InGa3S4 (Cm)

This crystal was built from GaS (P63/mmc) by replacing 25% of the Ga by In in an ordered pattern.

rev-vdW-DF2: plane-wave DFT (VASP), gave the structure
HSE06+D3(BJ): hybrid DFT (VASP), at the rev-vdW-DF2 geometry
PET-OMat-S+D3(BJ): machine-learned potential, relaxed for itself

Computing times, on virtual CPUs of a shared Intel Xeon server
Method | k-points | One run
rev-vdW-DF2 (VASP) | 7×7×7 | 3.6 min on 16 CPUs
r2SCAN+D3(BJ) (VASP) | 7×7×7 | 6.7 min on 12 CPUs
HSE06+D3(BJ) (VASP) | 4×4×4 | 61 min on 16 CPUs
PET-OMat-S+D3(BJ) | n/a | under 1 s on 1 CPU
One run is the wall time to compute the 16-atom cell from scratch, at fixed geometry with those k-points, plus any analysis of its bands, orbitals and charges, which differs between methods.

The formation energy's elemental references include the S8 molecule.

data_InGa3S4
_symmetry_space_group_name_H-M 'Cm'
_symmetry_Int_Tables_number 8
_cell_length_a 31.874
_cell_length_b 3.669
_cell_length_c 6.374
_cell_angle_alpha 90
_cell_angle_beta 101.5
_cell_angle_gamma 90
loop_
_atom_site_label
_atom_site_fract_x
_atom_site_fract_y
_atom_site_fract_z
S1 0.0498 0 0.398
S2 0.5456 0 0.8662
S3 0.9517 0 0.6212
S4 0.449 0 0.1076
S5 0.795 0 0.4763
S6 0.2996 0 0.9512
S7 0.1989 0 0.5403
S8 0.7026 0 0.0314
In1 0.0869 0 0.083
Ga1 0.584 0 0.5919
Ga2 0.4194 0 0.4186
Ga3 0.9136 0 0.9084
In2 0.3362 0 0.3402
Ga4 0.8338 0 0.8271
Ga5 0.1702 0 0.1698
Ga6 0.6637 0 0.6687

Method | Band gap (eV) | Formation energy (eV/atom) | Volume per atom (Å³) | Bulk modulus (GPa)
rev-vdW-DF2 | 1.09 | −0.687 | 22.83 | n/a
HSE06+D3(BJ) | 2.11 | n/a | n/a | n/a
PET-OMat-S+D3(BJ) | n/a | −0.675 | 22.49 | 33

In rev-vdW-DF2 the gap is direct in this ordered cell; the valence edge is mainly S p; the conduction edge is mainly Ga s and S s.

At 0 K, PET-OMat-S+D3(BJ) finds no imaginary vibration in a supercell of 64 atoms. Its rev-vdW-DF2 energy of mixing from GaS and InS in the P63/mmc structure is +19 meV/atom.